Crystal record: Pd5Ge2 (R-3m)

This crystal was modelled from Cu5Ge2 (R-3m) by replacing Cu by Pd.

VASP relaxed the cell in PBEsol, with PBE PAW potentials (Ge_d, Pd), a 500 eV cutoff, Gaussian smearing of 0.1 eV. A copy was also relaxed with the machine-learned potential MACE-MPA-0.

Computing times, on virtual CPUs of a shared server
Method | k-points | One run
PBEsol (VASP) | 11×11×11 | 4 min on 1 CPU
MACE-MPA-0 | n/a | under 1 s on 1 CPU
One run is the wall time to compute the 7-atom cell from scratch, at fixed geometry with those k-points, plus any analysis of its bands, orbitals and charges, which differs between methods.

A machine-learned potential finds that this structure, once disturbed, distorts and gains at least 72 meV per atom. The density of states is a broadened average over interpolated bands, and can be 20% or more from the value at the Fermi level itself.

data_Pd5Ge2
_symmetry_space_group_name_H-M 'R-3m'
_symmetry_Int_Tables_number 166
_cell_length_a 4.212
_cell_length_b 4.212
_cell_length_c 20.534
_cell_angle_alpha 90
_cell_angle_beta 90
_cell_angle_gamma 120
loop_
_atom_site_label
_atom_site_fract_x
_atom_site_fract_y
_atom_site_fract_z
Pd1 0 0 0.3975
Pd2 0 0 0.1341
Pd3 0 0 0
Ge1 0 0 0.2557

At 0 K, MACE-MPA-0 finds it unstable against strain.

Formation energy (eV/atom): PBEsol gives −0.429, MACE-MPA-0 gives −0.404
Volume per atom (Å³): PBEsol gives 15.02, MACE-MPA-0 gives 15.83
Density of states at E_F (states/eV per atom): PBEsol gives 0.31

It has no band gap in PBEsol, and the states at the Fermi level are mainly Pd d.